Relaxed structures: In6AlP5Sb2

In In6AlP5Sb2, every P atom was replaced by N or As. Each began in the structure of In6AlP5Sb2, and the atoms and the lattice relaxed within its symmetry.

In6AlN5Sb2 (R3m), unstable to distortion according to a learned potential, relaxed in PBEsol (VASP):
{"group": "R3m", "cell": {"a": 3.378, "c": 79.551}, "sites": [["Al", "3a", 0, 0, 0.8658], ["In", "3a", 0, 0, 0.0127], ["In", "3a", 0, 0, 0.1252], ["In", "3a", 0, 0, 0.271], ["In", "3a", 0, 0, 0.4209], ["In", "3a", 0, 0, 0.5666], ["In", "3a", 0, 0, 0.717], ["N", "3a", 0, 0, 0.0978], ["N", "3a", 0, 0, 0.2431], ["N", "3a", 0, 0, 0.394], ["N", "3a", 0, 0, 0.5385], ["N", "3a", 0, 0, 0.6901], ["Sb", "3a", 0, 0, 0.831], ["Sb", "3a", 0, 0, 0.9766]]}

In6AlAs5Sb2 (R3m), relaxed in PBEsol (VASP):
{"group": "R3m", "cell": {"a": 4.351, "c": 74.879}, "sites": [["Al", "3a", 0, 0, 0.1412], ["As", "3a", 0, 0, 0.3198], ["As", "3a", 0, 0, 0.4658], ["As", "3a", 0, 0, 0.6065], ["As", "3a", 0, 0, 0.7521], ["As", "3a", 0, 0, 0.8932], ["In", "3a", 0, 0, 0.2845], ["In", "3a", 0, 0, 0.4303], ["In", "3a", 0, 0, 0.5712], ["In", "3a", 0, 0, 0.7171], ["In", "3a", 0, 0, 0.8582], ["In", "3a", 0, 0, 0.9979], ["Sb", "3a", 0, 0, 0.0355], ["Sb", "3a", 0, 0, 0.1767]]}

In6AlAs5Sb2 (R3m), held on the lattice of In6AlP5Sb2, relaxed in r2SCAN (VASP):
{"group": "R3m", "cell": {"a": 4.253, "c": 73.607}, "sites": [["Al", "3a", 0, 0, 0.1411], ["As", "3a", 0, 0, 0.3198], ["As", "3a", 0, 0, 0.4659], ["As", "3a", 0, 0, 0.6064], ["As", "3a", 0, 0, 0.7522], ["As", "3a", 0, 0, 0.8932], ["In", "3a", 0, 0, 0.2846], ["In", "3a", 0, 0, 0.4304], ["In", "3a", 0, 0, 0.5713], ["In", "3a", 0, 0, 0.7172], ["In", "3a", 0, 0, 0.8583], ["In", "3a", 0, 0, 0.9979], ["Sb", "3a", 0, 0, 0.0354], ["Sb", "3a", 0, 0, 0.1764]]}

In6AlAs5Sb2 (R3m), held on the lattice of In6AlP5Sb2, relaxed in PBEsol (VASP):
{"group": "R3m", "cell": {"a": 4.234, "c": 73.276}, "sites": [["Al", "3a", 0, 0, 0.8591], ["As", "3a", 0, 0, 0.1068], ["As", "3a", 0, 0, 0.2477], ["As", "3a", 0, 0, 0.3936], ["As", "3a", 0, 0, 0.534], ["As", "3a", 0, 0, 0.6802], ["In", "3a", 0, 0, 0.0021], ["In", "3a", 0, 0, 0.1417], ["In", "3a", 0, 0, 0.2827], ["In", "3a", 0, 0, 0.4287], ["In", "3a", 0, 0, 0.5695], ["In", "3a", 0, 0, 0.7154], ["Sb", "3a", 0, 0, 0.8237], ["Sb", "3a", 0, 0, 0.9647]]}
